Ir2AgAuSn8 (I4/mmm)

Ir2AgAuSn8 was built from IrAuSn4 (P4/mmm) by replacing 50% of the Au by Ag in an ordered pattern.

r2SCAN: meta-GGA DFT (our DFT code), gave the structure
HSE06: hybrid DFT (our DFT code), relaxed for itself
PBEsol: plane-wave DFT (our DFT code), relaxed for itself
PET-OMat-S: machine-learned potential, relaxed for itself

Computing times, on virtual CPUs of a shared AMD EPYC server
Method | k-points | One run
r2SCAN (our DFT code) | 5×5×5 | 81 s on 1 CPU
PBEsol (our DFT code) | 5×5×5 | 40 s on 1 CPU
r2SCAN-L (VASP) | 5×5×5 | not given
r2SCAN+SOC (our DFT code) | 5×5×5 | 97 s on 2 CPUs
HSE06 (our DFT code) | 5×5×5 | 74 s on 8 CPUs
HISS (our DFT code) | 5×5×5 | 64 s on 8 CPUs
PET-OMat-S | n/a | under 1 s on 1 CPU
One run is the wall time to compute the 12-atom cell from scratch, at fixed geometry with those k-points, plus any analysis of its bands, orbitals and charges, which differs between methods.

HSE06 tends to make a metal's bands too wide and its moments too large, so a GGA is often nearer to measurement. The density of states is a broadened average over interpolated bands, and can be 20% or more from the value at the Fermi level itself.

{"space_group": "I4/mmm (No. 139)", "abc_angstrom": [6.499, 6.499, 13.208], "angles": [90, 90, 90], "sites": [["Sn", "16m", 0.2498, 0.2498, 0.1313], ["Ir", "4d", 0, 0.5, 0.25], ["Ag", "2b", 0, 0, 0.5], ["Au", "2a", 0, 0, 0]]}

At 0 K, r2SCAN finds no imaginary vibration at the zone centre, though PET-OMat-S finds a vibration that is very soft or unstable.

Property | Method and value
Formation energy (eV/atom) | r2SCAN gives −0.113, HSE06 gives −0.157, PBEsol gives −0.181, PET-OMat-S gives −0.162
Volume per atom (Å³) | r2SCAN gives 23.24, HSE06 gives 23.13, PBEsol gives 22.90, PET-OMat-S gives 23.96
Bulk modulus (GPa) | HSE06 gives 89, PBEsol gives 94, PET-OMat-S gives 73
Density of states within 0.4 eV of E_F (states/eV per atom) | r2SCAN gives 0.40, HSE06 gives 0.36, PBEsol gives 0.43

It has no band gap in r2SCAN, and the states at the Fermi level are mainly Sn p, Sn s and Ir d. It has none in HSE06 or HISS either.